AuZn3 (R-3m)

AuZn3 was modelled from AuAg3 (R-3m; itself made from Ag by substitution) by replacing Ag by Zn.

Method
Structure relaxed by PBE in the program VASP. Relaxed separately: the machine-learned potential PET-OMAD-S.

Computing times, on virtual CPUs of a shared server
Method | k-points | One run
PBE (VASP) | 14×14×14 | 3.1 min on 1 CPU
SCAN (VASP) | 14×14×14 | 5.4 min on 8 CPUs
PET-OMAD-S | n/a | under 1 s on 1 CPU
One run is the wall time to compute the 4-atom cell from scratch, at fixed geometry with those k-points, plus any analysis of its bands, orbitals and charges, which differs between methods.

A machine-learned potential finds that this structure, once disturbed, distorts and gains at least 20 meV per atom. The density of states is a broadened average over interpolated bands, and can be 20% or more from the value at the Fermi level itself. The Fermi velocity is from interpolated bands, which at times puts it 10 to 20% too low.

Structure
The crystal is trigonal (R-3m). Its primitive cell in extended XYZ format, in Å:
4
Lattice="-2.8914 0 0 1.4457 -2.5041 0 1.4457 0.8347 8.8108" pbc="T T T"
Zn 0 0 0
Zn 0 0 6.654
Zn 0 -1.669 2.156
Au 1.446 -0.835 4.405

Properties
Property | PBE | PET-OMAD-S
Formation energy (eV/atom) | −0.048 | −0.066
Volume per atom (Å³) | 15.95 | 14.96
Bulk modulus (GPa) | n/a | 99
Density of states at E_F (states/eV per atom) | 0.28 | n/a
Highest phonon at Γ (cm⁻¹) | n/a | 197
Mean Fermi velocity (10⁵ m/s) | 10.8 | n/a

It has no band gap in PBE.

Stability
At 0 K, local-orbital PBE in the program SIESTA finds no imaginary vibration at the zone centre.